VFe3P4O16 (Pm)

The starting structure is Materials Project mp-1216366.

VASP relaxed the atoms and the lattice in PBE+U, with PBE PAW potentials (O, P, V_pv, Fe_pv), a 520 eV cutoff, Gaussian smearing of 0.05 eV, U = 3.25 eV on V d, U = 5.3 eV on Fe d and 5×4×2 k-points along the computed cell's own vectors. r2SCAN was run once at that geometry, with no U, from the same starting spins. The spins are collinear and spin–orbit coupling is left out, so no moment has an orbital part. An atom's moment is the part within a sphere round it, so the atoms' moments needn't add up to the cell's. In a test, such moments on V to Ni lay typically 0.2 to 0.4 μB from measured ordered moments. In a test, a search of spin orders like the one below ended with antiparallel spins for three in four known antiferromagnets, and with parallel ones for seven in eight ferromagnets.

Computing times, on virtual CPUs of a shared server
Method | k-points | Work | Runs | Total CPU time
PBE+U (VASP) | 5×4×2 | 1 cell of 24 atoms, relaxed | 7 | 3.4 h
r2SCAN (VASP) | 5×4×2 | 1 cell of 24 atoms, fixed geometry | 1 | 72 min
A total includes any relaxation, mostly from another method's geometry, and further runs for band edges, spin states, other properties or references, whose cells and meshes can differ.

The PBE+U formation energy is against the pure elements, each relaxed by the same method but with no U on V or Fe. It includes the fitted corrections of Wang et al. (2021) that the Materials Project uses: −0.687 eV for each O, −1.700 eV for each V and −2.256 eV for each Fe. In a test on known compounds, such values lay typically 0.05 eV per atom from measured enthalpies, and over 0.18 in one case of ten. It doesn't show whether the crystal is stable against other compounds.

The crystal is monoclinic, Pm (No. 6), with a = 4.890 Å, b = 5.902 Å, c = 10.002 Å, β = 90.1°. These and the sites are of the conventional cell, and the computed one has 24 atoms.

Element | Site | Position | Spin moment in PBE+U (μB) | Spin moment in r2SCAN (μB)
O | 1b | 0.7833, 1/2, 0.3793 | 0.01 | 0.02
O | 1b | 0.7193, 1/2, 0.8769 | 0.10 | 0.13
O | 1a | 0.2191, 0, 0.6215 | −0.09 | −0.12
O | 1a | 0.2820, 0, 0.1232 | 0.10 | 0.12
O | 2c | 0.2375, 0.2969, 0.3302 | 0.07 | 0.09
O | 2c | 0.2632, 0.2971, 0.8275 | 0.00 | −0.01
O | 2c | 0.7634, 0.2030, 0.6705 | 0.01 | 0.01
O | 2c | 0.7382, 0.2033, 0.1704 | 0.06 | 0.08
O | 1b | 0.3529, 1/2, 0.0509 | 0.02 | 0.02
O | 1b | 0.1528, 1/2, 0.5541 | 0.08 | 0.10
O | 1a | 0.6471, 0, 0.9471 | −0.07 | −0.09
O | 1a | 0.8503, 0, 0.4467 | 0.07 | 0.09
P | 1b | 0.0894, 1/2, 0.4050 | 0.01 | 0.00
P | 1b | 0.4116, 1/2, 0.9015 | 0.00 | 0.00
P | 1a | 0.9112, 0, 0.5966 | 0.00 | 0.00
P | 1a | 0.5897, 0, 0.0973 | 0.00 | 0.00
V | 1b | 0.5264, 1/2, 0.2291 | −1.87 | −1.78
Fe | 1b | 0.9623, 1/2, 0.7254 | 4.33 | 4.15
Fe | 1a | 0.4628, 0, 0.7743 | −4.33 | −4.15
Fe | 1a | 0.0349, 0, 0.2738 | 4.33 | 4.14

Net spin moment of the 24-atom cell: PBE+U gives 3.00 μB, r2SCAN gives 2.98 μB
Formation energy: PBE+U gives −2.418 eV/atom
Volume: PBE+U gives 12.03 Å³ per atom

In PBE+U the state given has antiparallel spins that don't cancel, and a gap at the computed k-points. Its spins started with sizes of 3 μB on V and 5 μB on Fe. The crystal was first relaxed from a start with parallel spins, and two other patterns of signs were then tried at that geometry. The lower lay 34 meV per atom of Fe or V below the first state, so it was relaxed in its turn and is the one given. The first had parallel spins, with a net moment of 17.00 μB for this cell. An order that wasn't tried may lie lower. The relaxation kept the symmetry of the atoms and their starting spins. Any distortions of under 0.02 Å were then averaged out.